Relaxed structures: In3GaN4

In In3GaN4, every N atom was replaced by P or As. Each began in the structure of In3GaN4, and the atoms and the lattice relaxed within its symmetry.

In3GaN4 (P3m1), relaxed in r2SCAN (our DFT code):
{"group": "P3m1", "cell": {"a": 3.455, "c": 11.248}, "sites": [["Ga", "1b", "1/3", "2/3", 0.5036], ["In", "1b", "1/3", "2/3", 0.0006], ["In", "1c", "2/3", "1/3", 0.2602], ["In", "1c", "2/3", "1/3", 0.7411], ["N", "1b", "1/3", "2/3", 0.1924], ["N", "1b", "1/3", "2/3", 0.6749], ["N", "1c", "2/3", "1/3", 0.4543], ["N", "1c", "2/3", "1/3", 0.9329]]}

In3GaN4 (P3m1), relaxed in LDA (CP2K):
{"group": "P3m1", "cell": {"a": 3.429, "c": 11.201}, "sites": [["Ga", "1b", "1/3", "2/3", 0.5031], ["In", "1b", "1/3", "2/3", 0.001], ["In", "1c", "2/3", "1/3", 0.2606], ["In", "1c", "2/3", "1/3", 0.7417], ["N", "1b", "1/3", "2/3", 0.1922], ["N", "1b", "1/3", "2/3", 0.6746], ["N", "1c", "2/3", "1/3", 0.4539], ["N", "1c", "2/3", "1/3", 0.9329]]}

In3GaP4 (P3m1), relaxed in r2SCAN (our DFT code):
{"group": "P3m1", "cell": {"a": 4.087, "c": 13.486}, "sites": [["Ga", "1b", "1/3", "2/3", 0.5022], ["In", "1b", "1/3", "2/3", 0.0018], ["In", "1c", "2/3", "1/3", 0.2585], ["In", "1c", "2/3", "1/3", 0.7452], ["P", "1b", "1/3", "2/3", 0.191], ["P", "1b", "1/3", "2/3", 0.678], ["P", "1c", "2/3", "1/3", 0.4489], ["P", "1c", "2/3", "1/3", 0.9344]]}

In3GaAs4 (P3m1), relaxed in r2SCAN (our DFT code):
{"group": "P3m1", "cell": {"a": 4.232, "c": 13.967}, "sites": [["As", "1b", "1/3", "2/3", 0.1909], ["As", "1b", "1/3", "2/3", 0.6786], ["As", "1c", "2/3", "1/3", 0.4483], ["As", "1c", "2/3", "1/3", 0.9347], ["Ga", "1b", "1/3", "2/3", 0.5019], ["In", "1b", "1/3", "2/3", 0.0018], ["In", "1c", "2/3", "1/3", 0.2582], ["In", "1c", "2/3", "1/3", 0.7456]]}

In3GaAs4 (P3m1), relaxed in LDA (CP2K):
{"group": "P3m1", "cell": {"a": 4.189, "c": 13.832}, "sites": [["As", "1b", "1/3", "2/3", 0.1909], ["As", "1b", "1/3", "2/3", 0.6786], ["As", "1c", "2/3", "1/3", 0.4484], ["As", "1c", "2/3", "1/3", 0.9348], ["Ga", "1b", "1/3", "2/3", 0.5015], ["In", "1b", "1/3", "2/3", 0.0019], ["In", "1c", "2/3", "1/3", 0.2583], ["In", "1c", "2/3", "1/3", 0.7457]]}
